Relaxed structures: ScBiO3

In ScBiO3, a fraction x of the Bi atoms was replaced by La. Every composition used one cell of 20 atoms with 4 of these sites, and the atoms and the lattice relaxed.

ScBiO3 (Cc), relaxed in r2SCAN:
{"group": "Cc", "cell": {"a": 9.889, "b": 5.833, "c": 10.064, "beta": 108.47}, "sites": [["Bi", "4a", 0.0042, 0.1826, 0.9992], ["Bi", "4a", 0.2334, 0.3173, 0.7319], ["O", "4a", 0.0162, 0.0317, 0.1999], ["O", "4a", 0.029, 0.4641, 0.7329], ["O", "4a", 0.2086, 0.036, 0.9982], ["O", "4a", 0.2215, 0.4681, 0.5312], ["O", "4a", 0.2879, 0.318, 0.2835], ["O", "4a", 0.4498, 0.318, 0.9476], ["Sc", "4a", 0.1188, 0.25, 0.3655], ["Sc", "4a", 0.3688, 0.2521, 0.1155]]}

Sc4LaBi3O12 (P1), relaxed in r2SCAN:
20
Lattice="4.9501 -2.9154 0.0123 4.9422 2.9019 -0.0072 -3.257 -0.0276 9.5135" pbc="T T T"
O 2.207 0.09 0.003
O 6.922 0.026 0.235
Sc 3.347 1.444 1.064
O 4.179 -2.596 1.925
O 4.559 0.157 2.096
Bi 6.692 1 2.179
O 6.857 -1.136 2.702
Sc 4.927 -1.438 3.486
O 2.982 -1.856 4.303
Bi 3.41 1.811 4.72
O 0.457 -0.161 4.775
O 5.29 -0.109 5.053
Sc 1.645 -1.484 5.853
O 2.71 2.595 6.622
Bi 4.94 -1.072 7.009
O 2.833 -0.351 7.11
O 5.263 1.056 7.507
Sc 3.277 1.448 8.255
O 1.375 1.737 9.01
La 1.767 -1.578 9.483

Sc2LaBiO6 (Cc), relaxed in r2SCAN:
{"group": "Cc", "cell": {"a": 9.914, "b": 5.805, "c": 10.046, "beta": 109.45}, "sites": [["Bi", "4a", 0.017, 0.1713, 0.002], ["La", "4a", 0.2681, 0.2307, 0.7665], ["O", "4a", 0.0537, 0.1992, 0.5577], ["O", "4a", 0.2129, 0.2026, 0.2186], ["O", "4a", 0.2481, 0.0538, 0.9699], ["O", "4a", 0.2961, 0.4678, 0.496], ["O", "4a", 0.4657, 0.4977, 0.7922], ["O", "4a", 0.4849, 0.0093, 0.7737], ["Sc", "4a", 0.1358, 0.2548, 0.3808], ["Sc", "4a", 0.3796, 0.2468, 0.1373]]}

ScLaO3 (C2/c), relaxed in r2SCAN:
{"group": "C2/c", "cell": {"a": 9.946, "b": 5.714, "c": 9.942, "beta": 109.52}, "sites": [["La", "8f", 0.1332, 0.2397, 0.6331], ["O", "8f", 0.0718, 0.2427, 0.0718], ["O", "8f", 0.1533, 0.4934, 0.8421], ["O", "8f", 0.1571, 0.0066, 0.3477], ["Sc", "4c", 0.25, 0.25, 0], ["Sc", "4e", 0, 0.2544, 0.25]]}
